Relaxed structures: NbWMo2Si8

One point defect at a time was put into NbWMo2Si8: Si vacancy (next to 4 Mo, 5 Si and 1 W); Si vacancy (next to 1 Mo, 2 Nb, 5 Si and 2 W). The perfect cell has 24 atoms. Its lattice was held, and the atoms relaxed.

NbWMo2Si8 (I4/mmm), relaxed in SCAN+rVV10 (VASP):
{"group": "I4/mmm", "cell": {"a": 4.534, "c": 15.837}, "sites": [["Mo", "4d", 0, 0.5, 0.25], ["Nb", "2a", 0, 0, 0], ["Si", "4e", 0, 0, 0.1678], ["Si", "4e", 0, 0, 0.3317], ["Si", "8g", 0, 0.5, 0.0837], ["W", "2b", 0, 0, 0.5]]}

A neutral Si vacancy (next to 4 Mo, 5 Si and 1 W) in NbWMo2Si8 (I4/mmm), 24-atom cell, relaxed in r2SCAN (VASP):
23
Lattice="-4.5539 4.5539 0 -4.5539 -4.5539 0 2.277 2.277 7.9113" pbc="T T T"
Nb 0 0 0.018
W -2.277 -2.277 0.064
Si -4.574 -2.286 1.341
Si -6.84 -0.02 1.341
Si -2.268 0.02 1.341
Si -4.534 2.286 1.341
Si -2.277 -2.277 2.658
Si -4.554 0 2.655
Si -2.277 2.277 2.671
Si 0 0 2.776
Mo -4.556 -2.224 3.935
Mo -6.778 -0.002 3.935
Mo -2.33 0.002 3.935
Mo -4.552 2.224 3.935
Si -2.277 -2.277 5.235
Si -2.277 2.277 5.234
Si -4.554 0 5.267
Si -2.248 -0.006 6.551
Si 0.006 2.248 6.551
Si -4.56 2.306 6.551
Si -2.306 4.56 6.551
W -4.554 0 7.893
Nb -2.277 2.277 7.908

A neutral Si vacancy (next to 4 Mo, 5 Si and 1 W) in NbWMo2Si8 (I4/mmm), 24-atom cell, relaxed in PBEsol (VASP):
23
Lattice="-4.5366 4.5366 0 -4.5366 -4.5366 0 2.2683 2.2683 7.9164" pbc="T T T"
Nb 0 0 0.018
W -2.268 -2.268 0.065
Si -4.556 -2.278 1.343
Si -6.815 -0.02 1.343
Si -2.258 0.02 1.343
Si -4.517 2.278 1.343
Si -2.268 -2.268 2.663
Si -4.537 0 2.657
Si -2.268 2.268 2.674
Si 0 0 2.782
Mo -4.538 -2.218 3.939
Mo -6.755 -0.002 3.939
Mo -2.318 0.002 3.939
Mo -4.535 2.218 3.939
Si -2.268 -2.268 5.241
Si -2.268 2.268 5.241
Si -4.537 0 5.277
Si -2.218 -0.005 6.547
Si 0.005 2.218 6.547
Si -4.541 2.319 6.547
Si -2.319 4.541 6.547
W -4.537 0 7.895
Nb -2.268 2.268 7.915

A neutral Si vacancy (next to 4 Mo, 5 Si and 1 W) in NbWMo2Si8 (I4/mmm), 24-atom cell, relaxed in SCAN+rVV10 (VASP):
23
Lattice="-4.5339 4.5339 0 -4.5339 -4.5339 0 2.267 2.267 7.9186" pbc="T T T"
Nb 0 0 0.022
W -2.267 -2.267 0.07
Si -4.557 -2.276 1.338
Si -6.81 -0.023 1.338
Si -2.258 0.023 1.338
Si -4.51 2.276 1.338
Si -2.267 -2.267 2.662
Si -4.534 0 2.658
Si -2.267 2.267 2.672
Si 0 0 2.792
Mo -4.535 -2.217 3.941
Mo -6.751 -0.002 3.941
Mo -2.317 0.002 3.941
Mo -4.532 2.217 3.941
Si -2.267 -2.267 5.243
Si -2.267 2.267 5.242
Si -4.534 0 5.275
Si -2.214 -0.007 6.552
Si 0.007 2.214 6.552
Si -4.541 2.32 6.552
Si -2.32 4.541 6.552
W -4.534 0 7.893
Nb -2.267 2.267 7.917

A neutral Si vacancy (next to 1 Mo, 2 Nb, 5 Si and 2 W) in NbWMo2Si8 (I4/mmm), 24-atom cell, relaxed in r2SCAN (VASP):
23
Lattice="-4.5539 4.5539 0 -4.5539 -4.5539 0 2.277 2.277 7.9113" pbc="T T T"
W -2.276 -2.178 0.04
W -2.278 2.178 0.04
Si -4.554 -2.277 1.332
Si -6.831 0 1.292
Si -2.277 0 1.336
Si -4.554 2.277 1.357
Si -2.28 -2.278 2.661
Si -4.561 -0.014 2.659
Si 0.007 0.013 2.659
Si -2.274 2.278 2.661
Mo -6.831 0 3.927
Mo -2.277 0 3.939
Mo -4.554 2.277 3.926
Mo 0 2.277 3.965
Si -2.282 -2.277 5.236
Si -2.272 2.277 5.236
Si -4.56 0.048 5.297
Si -4.548 4.506 5.297
Si -2.277 0 6.582
Si 0 2.277 6.567
Si -2.277 4.554 6.581
Nb -6.782 2.277 7.881
Nb -2.325 2.277 7.881

A neutral Si vacancy (next to 1 Mo, 2 Nb, 5 Si and 2 W) in NbWMo2Si8 (I4/mmm), 24-atom cell, relaxed in PBEsol (VASP):
23
Lattice="-4.5366 4.5366 0 -4.5366 -4.5366 0 2.2683 2.2683 7.9164" pbc="T T T"
W -2.268 -2.182 0.034
W -2.268 2.182 0.034
Si -4.537 -2.268 1.335
Si -6.805 0 1.281
Si -2.268 0 1.334
Si -4.537 2.268 1.353
Si -2.276 -2.271 2.662
Si -4.543 -0.017 2.66
Si 0.007 0.017 2.66
Si -2.26 2.271 2.662
Mo -6.805 0 3.93
Mo -2.268 0 3.941
Mo -4.537 2.268 3.917
Mo 0 2.268 3.972
Si -4.541 0.073 5.305
Si -6.786 2.268 5.251
Si -2.288 2.269 5.251
Si -4.532 4.464 5.305
Si -2.268 0 6.585
Si 0 2.268 6.56
Si -2.268 4.537 6.584
Nb -6.774 2.268 7.895
Nb -2.299 2.268 7.895

A neutral Si vacancy (next to 1 Mo, 2 Nb, 5 Si and 2 W) in NbWMo2Si8 (I4/mmm), 24-atom cell, relaxed in SCAN+rVV10 (VASP):
23
Lattice="-4.5339 4.5339 0 -4.5339 -4.5339 0 2.267 2.267 7.9186" pbc="T T T"
W -2.267 -2.161 0.041
W -2.267 2.161 0.041
Si -4.534 -2.267 1.333
Si -6.801 0 1.285
Si -2.267 0 1.335
Si -4.534 2.267 1.352
Si -2.274 -2.27 2.664
Si -4.54 -0.022 2.665
Si 0.006 0.022 2.665
Si -2.26 2.27 2.664
Mo -6.801 0 3.929
Mo -2.267 0 3.941
Mo -4.534 2.267 3.919
Mo 0 2.267 3.972
Si -6.79 2.267 5.244
Si -2.278 2.267 5.244
Si -4.542 0.084 5.315
Si -4.526 4.45 5.315
Si -2.267 0 6.586
Si 0 2.267 6.572
Si -2.267 4.534 6.587
Nb -6.737 2.267 7.881
Nb -2.33 2.267 7.881
